Relaxed structures: Zn5S2SeTe2

In Zn5S2SeTe2, every Zn atom was replaced by Mg, Cu, Cd or Hg. Each began in the structure of Zn5S2SeTe2, and the atoms and the lattice relaxed within its symmetry.

Zn5S2SeTe2 (R3m), relaxed in r2SCAN+D3(BJ)-ATM:
{"group": "R3m", "cell": {"a": 4.043, "c": 49.568}, "sites": [["S", "3a", 0, 0, 0.5155], ["S", "3a", 0, 0, 0.7884], ["Se", "3a", 0, 0, 0.9113], ["Te", "3a", 0, 0, 0.0539], ["Te", "3a", 0, 0, 0.3136], ["Zn", "3a", 0, 0, 0.0014], ["Zn", "3a", 0, 0, 0.2606], ["Zn", "3a", 0, 0, 0.4684], ["Zn", "3a", 0, 0, 0.7417], ["Zn", "3a", 0, 0, 0.8619]]}

Mg5S2SeTe2 (R3m), relaxed in PBEsol:
{"group": "R3m", "cell": {"a": 4.259, "c": 52.074}, "sites": [["Mg", "3a", 0, 0, 0.1393], ["Mg", "3a", 0, 0, 0.2568], ["Mg", "3a", 0, 0, 0.5308], ["Mg", "3a", 0, 0, 0.741], ["Mg", "3a", 0, 0, 0.9989], ["S", "3a", 0, 0, 0.2098], ["S", "3a", 0, 0, 0.4841], ["Se", "3a", 0, 0, 0.0897], ["Te", "3a", 0, 0, 0.6874], ["Te", "3a", 0, 0, 0.9455]]}

Mg5S2SeTe2 (R3m), relaxed in r2SCAN+D3(BJ)-ATM:
{"group": "R3m", "cell": {"a": 4.252, "c": 52.047}, "sites": [["Mg", "3a", 0, 0, 0.139], ["Mg", "3a", 0, 0, 0.257], ["Mg", "3a", 0, 0, 0.5308], ["Mg", "3a", 0, 0, 0.7408], ["Mg", "3a", 0, 0, 0.9989], ["S", "3a", 0, 0, 0.2101], ["S", "3a", 0, 0, 0.4842], ["Se", "3a", 0, 0, 0.0896], ["Te", "3a", 0, 0, 0.6873], ["Te", "3a", 0, 0, 0.9455]]}

Mg5S2SeTe2 (R3m), relaxed in HSE06:
{"group": "R3m", "cell": {"a": 4.271, "c": 52.288}, "sites": [["Mg", "3a", 0, 0, 0.0011], ["Mg", "3a", 0, 0, 0.2593], ["Mg", "3a", 0, 0, 0.4692], ["Mg", "3a", 0, 0, 0.743], ["Mg", "3a", 0, 0, 0.861], ["S", "3a", 0, 0, 0.5157], ["S", "3a", 0, 0, 0.7899], ["Se", "3a", 0, 0, 0.9104], ["Te", "3a", 0, 0, 0.0545], ["Te", "3a", 0, 0, 0.3128]]}

Cu5S2SeTe2 (R3m), relaxed in PBEsol (doubtful: two programs disagree under PBEsol):
{"group": "R3m", "cell": {"a": 3.741, "c": 49.431}, "sites": [["Cu", "3a", 0, 0, 0.0028], ["Cu", "3a", 0, 0, 0.2597], ["Cu", "3a", 0, 0, 0.4694], ["Cu", "3a", 0, 0, 0.746], ["Cu", "3a", 0, 0, 0.861], ["S", "3a", 0, 0, 0.5156], ["S", "3a", 0, 0, 0.7899], ["Se", "3a", 0, 0, 0.9089], ["Te", "3a", 0, 0, 0.0529], ["Te", "3a", 0, 0, 0.3104]]}

Cu5S2SeTe2 (R3m), relaxed in r2SCAN+D3(BJ)-ATM:
{"group": "R3m", "cell": {"a": 3.771, "c": 49.372}, "sites": [["Cu", "3a", 0, 0, 0.0026], ["Cu", "3a", 0, 0, 0.2596], ["Cu", "3a", 0, 0, 0.4694], ["Cu", "3a", 0, 0, 0.7456], ["Cu", "3a", 0, 0, 0.8611], ["S", "3a", 0, 0, 0.5158], ["S", "3a", 0, 0, 0.7897], ["Se", "3a", 0, 0, 0.9093], ["Te", "3a", 0, 0, 0.0529], ["Te", "3a", 0, 0, 0.3106]]}

Cu5S2SeTe2 (R3m), relaxed in HSE06:
{"group": "R3m", "cell": {"a": 3.753, "c": 50.827}, "sites": [["Cu", "3a", 0, 0, 0.1387], ["Cu", "3a", 0, 0, 0.2534], ["Cu", "3a", 0, 0, 0.5302], ["Cu", "3a", 0, 0, 0.7402], ["Cu", "3a", 0, 0, 0.9969], ["S", "3a", 0, 0, 0.2102], ["S", "3a", 0, 0, 0.4843], ["Se", "3a", 0, 0, 0.0917], ["Te", "3a", 0, 0, 0.6903], ["Te", "3a", 0, 0, 0.9475]]}

Cd5S2SeTe2 (R3m), relaxed in r2SCAN+D3(BJ)-ATM:
{"group": "R3m", "cell": {"a": 4.366, "c": 53.448}, "sites": [["Cd", "3a", 0, 0, 0.1384], ["Cd", "3a", 0, 0, 0.2583], ["Cd", "3a", 0, 0, 0.5316], ["Cd", "3a", 0, 0, 0.7395], ["Cd", "3a", 0, 0, 0.9987], ["S", "3a", 0, 0, 0.211], ["S", "3a", 0, 0, 0.4841], ["Se", "3a", 0, 0, 0.0887], ["Te", "3a", 0, 0, 0.6867], ["Te", "3a", 0, 0, 0.9463]]}

Cd5S2SeTe2 (R3m), relaxed in HSE06:
{"group": "R3m", "cell": {"a": 4.39, "c": 53.794}, "sites": [["Cd", "3a", 0, 0, 0.0013], ["Cd", "3a", 0, 0, 0.2607], ["Cd", "3a", 0, 0, 0.4684], ["Cd", "3a", 0, 0, 0.7414], ["Cd", "3a", 0, 0, 0.8619], ["S", "3a", 0, 0, 0.5158], ["S", "3a", 0, 0, 0.7887], ["Se", "3a", 0, 0, 0.9114], ["Te", "3a", 0, 0, 0.0536], ["Te", "3a", 0, 0, 0.3135]]}

Hg5S2SeTe2 (R3m), relaxed in r2SCAN+D3(BJ)-ATM:
{"group": "R3m", "cell": {"a": 4.389, "c": 53.912}, "sites": [["Hg", "3a", 0, 0, 0.0017], ["Hg", "3a", 0, 0, 0.2611], ["Hg", "3a", 0, 0, 0.468], ["Hg", "3a", 0, 0, 0.7413], ["Hg", "3a", 0, 0, 0.8618], ["S", "3a", 0, 0, 0.5158], ["S", "3a", 0, 0, 0.7884], ["Se", "3a", 0, 0, 0.9115], ["Te", "3a", 0, 0, 0.0534], ["Te", "3a", 0, 0, 0.3136]]}

Hg5S2SeTe2 (R3m), relaxed in HSE06:
{"group": "R3m", "cell": {"a": 4.406, "c": 54.071}, "sites": [["Hg", "3a", 0, 0, 0.1378], ["Hg", "3a", 0, 0, 0.2591], ["Hg", "3a", 0, 0, 0.5319], ["Hg", "3a", 0, 0, 0.7386], ["Hg", "3a", 0, 0, 0.9985], ["S", "3a", 0, 0, 0.212], ["S", "3a", 0, 0, 0.4843], ["Se", "3a", 0, 0, 0.0882], ["Te", "3a", 0, 0, 0.6862], ["Te", "3a", 0, 0, 0.9467]]}
